Crystal record: Ba2PbHf3O9 (P4/mmm)

This crystal was derived from Ba2SrTi3O9 (P4/mmm; itself made from BaTiO3 by substitution) by replacing Sr by Pb, then replacing Ti by Hf.

PBEsol: plane-wave DFT, gave the structure
SevenNet-0: machine-learned potential, relaxed for itself

Computing times, on virtual CPUs of a shared Intel Xeon (Granite Rapids) server
Method | k-points | One run
PBEsol | 8×8×3 | 43 s on 1 CPU
SevenNet-0 | n/a | under 1 s on 1 CPU
One run is the wall time to compute the 15-atom cell from scratch, at fixed geometry with those k-points, plus any analysis of its bands, orbitals and charges, which differs between methods.

A machine-learned potential finds that this structure, once disturbed, distorts and gains at least 7 meV per atom. Spin-orbit coupling is left out of the properties listed below, though the crystal holds Pb.

data_Ba2PbHf3O9
_symmetry_space_group_name_H-M 'P4/mmm'
_symmetry_Int_Tables_number 123
_cell_length_a 4.145
_cell_length_b 4.145
_cell_length_c 12.43
_cell_angle_alpha 90
_cell_angle_beta 90
_cell_angle_gamma 90
loop_
_atom_site_label
_atom_site_fract_x
_atom_site_fract_y
_atom_site_fract_z
O1 0 0.5 0.3342
O2 0 0 0.1674
O3 0 0.5 0
O4 0 0 0.5
Hf1 0 0 0.3352
Hf2 0 0 0
Pb1 0.5 0.5 0.5
Ba1 0.5 0.5 0.1676

Hf has 6 O at 2.05 to 2.09 Å.

Band gap (eV): PBEsol gives 3.41
Formation energy (eV/atom): PBEsol gives −3.129, SevenNet-0 gives −3.139
Volume per atom (Å³): PBEsol gives 14.24, SevenNet-0 gives 14.68
Bulk modulus (GPa): SevenNet-0 gives 164
Harmonic-mean electron mass (m_e): PBEsol gives 0.890

In PBEsol the gap is indirect; the valence edge is mainly O p; the conduction edge is mainly Pb p and O p.

At 0 K, SevenNet-0 finds it unstable, with imaginary vibration at the zone centre (down to 83i cm⁻¹).